Relaxed structures: Pt3Te8

One point defect at a time was put into Pt3Te8: Te vacancy (2-fold site); Pt vacancy; H interstitial. The perfect cell has 33 atoms. Its lattice was held, and the atoms relaxed.

A neutral Te vacancy (2-fold site) in Pt3Te8 (R-3), 33-atom cell, relaxed in r2SCAN:
32
Lattice="-9.4734 0 0 4.7367 8.2042 0 0 0 -11.0806" pbc="T T T"
Te -2.382 5.46 -10.596
Te 1.185 7.536 -10.568
Te 1.314 3.496 -10.429
Te 0.016 0.028 -9.643
Pt -4.729 5.513 -9.274
Pt -2.346 1.345 -9.21
Pt -7.086 1.378 -9.211
Te -4.699 2.736 -8.975
Te 2.414 5.517 -7.896
Te -1.225 7.541 -7.904
Te -1.232 3.365 -7.824
Te -8.278 2.06 -6.859
Te -3.626 6.28 -6.95
Te -2.403 0.055 -6.773
Te -4.679 2.73 -5.736
Pt 2.339 4.098 -5.551
Pt -2.442 4.256 -5.621
Pt -0.062 8.133 -5.523
Te -0.082 5.384 -5.11
Te 3.501 6.126 -4.19
Te -2.398 8.179 -4.194
Te -3.49 0.624 -3.225
Te -7.19 2.703 -3.167
Te -3.456 4.731 -3.205
Te -0.021 5.375 -2.179
Pt -2.364 6.838 -1.853
Pt 2.326 6.771 -1.828
Te -0.049 0.08 -1.685
Pt 0.077 2.732 -1.684
Te -5.92 0.703 -0.551
Te -2.327 2.701 -0.567
Te -5.894 4.78 -0.51

A neutral Te vacancy (2-fold site) in Pt3Te8 (R-3), 33-atom cell, relaxed in PBEsol:
32
Lattice="-9.3006 0 0 4.6503 8.0546 0 0 0 -10.8077" pbc="T T T"
Te -2.272 5.383 -10.224
Te 1.159 7.317 -10.188
Te 1.216 3.48 -10.083
Te -9.286 0.016 -9.383
Pt -4.657 5.382 -9.051
Pt -2.311 1.327 -8.991
Pt -6.95 1.354 -8.997
Te -4.614 2.683 -8.655
Te 2.281 5.405 -7.811
Te -1.14 7.333 -7.821
Te -1.187 3.378 -7.735
Te -3.65 6.196 -6.664
Te -8.14 1.933 -6.622
Te -2.258 0.11 -6.487
Te -4.612 2.667 -5.662
Pt -2.397 4.154 -5.489
Pt 2.299 4.008 -5.433
Pt -0.048 7.985 -5.412
Te -0.059 5.289 -5.012
Te 3.446 6.092 -4.216
Te -2.415 7.991 -4.195
Te -3.506 0.683 -3.035
Te -6.966 2.679 -3
Te -3.396 4.587 -3.042
Te 0 5.31 -2.106
Pt -2.313 6.711 -1.799
Pt 2.305 6.672 -1.789
Pt 0.071 2.684 -1.667
Te -0.026 0.054 -1.625
Te -2.352 2.621 -0.654
Te -5.802 0.771 -0.632
Te -5.74 4.639 -0.615

A neutral Pt vacancy in Pt3Te8 (R-3), 33-atom cell, relaxed in r2SCAN:
{"group": "P-1", "cell": {"a": 9.473, "b": 9.473, "c": 11.081, "alpha": 90.0, "beta": 90.0, "gamma": 120.0}, "sites": [["Pt", "1b", 0, 0, 0.5], ["Pt", "1f", 0.5, 0, 0.5], ["Pt", "2i", 0.1676, 0.8356, 0.1637], ["Pt", "2i", 0.1678, 0.334, 0.1629], ["Pt", "2i", 0.3339, 0.6679, 0.8383], ["Te", "2i", 0.0014, 0.5012, 0.8599], ["Te", "2i", 0.0098, 0.2541, 0.3784], ["Te", "2i", 0.0829, 0.1723, 0.713], ["Te", "2i", 0.084, 0.9159, 0.9529], ["Te", "2i", 0.2515, 0.7521, 0.3747], ["Te", "2i", 0.2691, 0.4996, 0.6288], ["Te", "2i", 0.3301, 0.9113, 0.7129], ["Te", "2i", 0.3323, 0.4159, 0.9532], ["Te", "2i", 0.3335, 0.1664, 0.1982], ["Te", "2i", 0.3372, 0.1677, 0.4795], ["Te", "2i", 0.4105, 0.5817, 0.2926], ["Te", "2i", 0.42, 0.8352, 0.0504]]}

A neutral Pt vacancy in Pt3Te8 (R-3), 33-atom cell, relaxed in PBEsol:
{"group": "P-1", "cell": {"a": 9.301, "b": 9.301, "c": 10.808, "alpha": 90.0, "beta": 90.0, "gamma": 120.0}, "sites": [["Pt", "1b", 0, 0, 0.5], ["Pt", "1f", 0.5, 0, 0.5], ["Pt", "2i", 0.1676, 0.8351, 0.1648], ["Pt", "2i", 0.1677, 0.3339, 0.1648], ["Pt", "2i", 0.335, 0.6673, 0.8365], ["Te", "2i", 0.0021, 0.501, 0.8615], ["Te", "2i", 0.0135, 0.2636, 0.3903], ["Te", "2i", 0.0881, 0.1688, 0.7204], ["Te", "2i", 0.0933, 0.9212, 0.9437], ["Te", "2i", 0.2431, 0.7459, 0.3859], ["Te", "2i", 0.2706, 0.5057, 0.6134], ["Te", "2i", 0.3289, 0.4067, 0.9439], ["Te", "2i", 0.3329, 0.1662, 0.2027], ["Te", "2i", 0.333, 0.92, 0.7221], ["Te", "2i", 0.3407, 0.1738, 0.4778], ["Te", "2i", 0.4232, 0.5886, 0.2814], ["Te", "2i", 0.426, 0.8322, 0.0593]]}

A neutral H interstitial in Pt3Te8 (R-3), 33-atom cell, relaxed in r2SCAN:
{"group": "P3", "cell": {"a": 9.473, "c": 11.081}, "sites": [["H", "1b", "1/3", "2/3", 0.3046], ["Pt", "3d", 0.0005, 0.5018, 0.1715], ["Pt", "3d", 0.1661, 0.333, 0.838], ["Pt", "3d", 0.333, 0.1632, 0.5061], ["Te", "1a", 0, 0, 0.5242], ["Te", "1a", 0, 0, 0.8219], ["Te", "1b", "1/3", "2/3", 0.148], ["Te", "1b", "1/3", "2/3", 0.8553], ["Te", "1c", "2/3", "1/3", 0.1887], ["Te", "1c", "2/3", "1/3", 0.4907], ["Te", "3d", 0.0002, 0.2539, 0.292], ["Te", "3d", 0.0007, 0.7496, 0.0508], ["Te", "3d", 0.072, 0.6642, 0.3856], ["Te", "3d", 0.0826, 0.4138, 0.6255], ["Te", "3d", 0.4123, 0.3297, 0.7192], ["Te", "3d", 0.4163, 0.0796, 0.9581]]}

A neutral H interstitial in Pt3Te8 (R-3), 33-atom cell, relaxed in PBEsol:
{"group": "P3", "cell": {"a": 9.301, "c": 10.808}, "sites": [["H", "1b", "1/3", "2/3", 0.3143], ["Pt", "3d", 0.1656, 0.8337, 0.8383], ["Pt", "3d", 0.3328, 0.1637, 0.5052], ["Pt", "3d", 0.4995, 0.4986, 0.1712], ["Te", "1a", 0, 0, 0.5364], ["Te", "1a", 0, 0, 0.8088], ["Te", "1b", "1/3", "2/3", 0.1466], ["Te", "1b", "1/3", "2/3", 0.8581], ["Te", "1c", "2/3", "1/3", 0.1996], ["Te", "1c", "2/3", "1/3", 0.4779], ["Te", "3d", 0.0044, 0.7607, 0.0641], ["Te", "3d", 0.0822, 0.6591, 0.3983], ["Te", "3d", 0.0959, 0.4231, 0.6121], ["Te", "3d", 0.2451, 0.0039, 0.2783], ["Te", "3d", 0.4224, 0.3275, 0.7318], ["Te", "3d", 0.4279, 0.0873, 0.9448]]}
